Relaxed structures: Cu3Te2

Biaxial strain was applied to Cu3Te2 in the (001) plane. Positive strain is tensile. The atoms and the rest of the lattice relaxed, so that the only stress is the imposed one.

Cu3Te2 (P4mm), relaxed in PBEsol (VASP):
{"group": "P4mm", "cell": {"a": 3.994, "c": 5.904}, "sites": [["Cu", "1a", 0, 0, 0.2706], ["Cu", "2c", 0, 0.5, 0.9931], ["Te", "1a", 0, 0, 0.7157], ["Te", "1b", 0.5, 0.5, 0.2975]]}

Cu3Te2 (P4mm), +1.5% biaxial strain in the (001) plane, relaxed in PBEsol (VASP):
{"group": "P4mm", "cell": {"a": 4.054, "c": 5.819}, "sites": [["Cu", "1a", 0, 0, 0.2682], ["Cu", "2c", 0, 0.5, 0.994], ["Te", "1a", 0, 0, 0.7173], ["Te", "1b", 0.5, 0.5, 0.2965]]}

Cu3Te2 (P4mm), +3% biaxial strain in the (001) plane, relaxed in PBEsol (VASP):
{"group": "P4mm", "cell": {"a": 4.114, "c": 5.739}, "sites": [["Cu", "1a", 0, 0, 0.2654], ["Cu", "2c", 0, 0.5, 0.9951], ["Te", "1a", 0, 0, 0.7191], ["Te", "1b", 0.5, 0.5, 0.2954]]}

Cu3Te2 (P4mm), +4.5% biaxial strain in the (001) plane, relaxed in PBEsol (VASP):
{"group": "P4mm", "cell": {"a": 4.174, "c": 5.661}, "sites": [["Cu", "1a", 0, 0, 0.262], ["Cu", "2c", 0, 0.5, 0.9964], ["Te", "1a", 0, 0, 0.7211], ["Te", "1b", 0.5, 0.5, 0.2942]]}

Cu3Te2 (P4mm), +4.5% biaxial strain in the (001) plane, other dimensions held, relaxed in PBEsol (VASP):
{"group": "P4mm", "cell": {"a": 4.174, "c": 5.904}, "sites": [["Cu", "1a", 0, 0, 0.2669], ["Cu", "2c", 0, 0.5, 0.9966], ["Te", "1a", 0, 0, 0.7246], ["Te", "1b", 0.5, 0.5, 0.2854]]}
